Computed properties of Mg2Hg3S5 (R-3m)

This crystal was modelled from Mg2Pb3S5 (R-3m; itself made from PbS by substitution) by replacing Pb by Hg.

We optimised the atoms and lattice with plane-wave r2SCAN in our DFT code, keeping the symmetry. For comparison we relaxed it with the hybrid HSE06 (our DFT code), PBEsol (our DFT code) and the machine-learned potential PET-OMat-S.

Computing times, on virtual CPUs of a shared AMD EPYC server
Method | k-points | One run
r2SCAN (our DFT code) | 9×9×9 | 88 s on 1 CPU
PBEsol (our DFT code) | 9×9×9 | 58 s on 1 CPU
OFR2 (VASP) | 9×9×9 | not given
r2SCAN+SOC (our DFT code) | 9×9×9 | 92 s on 4 CPUs
HSE06 (our DFT code) | 9×9×9 | 42 s on 16 CPUs
PET-OMat-S | n/a | under 1 s on 1 CPU
One run is the wall time to compute the 10-atom cell from scratch, at fixed geometry with those k-points, plus any analysis of its bands, orbitals and charges, which differs between methods.

A machine-learned potential finds that this structure, once disturbed, distorts and gains at least 78 meV per atom. The formation energy's elemental references include the S8 molecule. HSE06 tends to make a metal's bands too wide and its moments too large, so a GGA is often nearer to measurement. The density of states is a broadened average over interpolated bands, and can be 20% or more from the value at the Fermi level itself.

Formation energy (eV/atom): r2SCAN gives −0.689, HSE06 gives −0.616, PBEsol gives −0.609, PET-OMat-S gives −0.509
Volume per atom (Å³): r2SCAN gives 19.76, HSE06 gives 19.65, PBEsol gives 19.25, PET-OMat-S gives 20.27
Density of states at E_F (states/eV per atom): r2SCAN gives 0.26, HSE06 gives 0.09, PBEsol gives 0.32
Highest phonon at Γ (cm⁻¹): r2SCAN gives 343, PET-OMat-S gives 317

It has no band gap in r2SCAN, and the states at the Fermi level are mainly S p. It has none in HSE06 either.

At 0 K, r2SCAN finds it unstable, with imaginary vibration at the zone centre (down to 172i cm⁻¹).

data_Mg2Hg3S5
_symmetry_space_group_name_H-M 'R-3m'
_symmetry_Int_Tables_number 166
_cell_length_a 3.809
_cell_length_b 3.809
_cell_length_c 47.193
_cell_angle_alpha 90
_cell_angle_beta 90
_cell_angle_gamma 120
loop_
_atom_site_label
_atom_site_fract_x
_atom_site_fract_y
_atom_site_fract_z
Mg1 0 0 0.302
S1 0 0 0
S2 0 0 0.3952
S3 0 0 0.2015
Hg1 0 0 0.0974
Hg2 0 0 0.5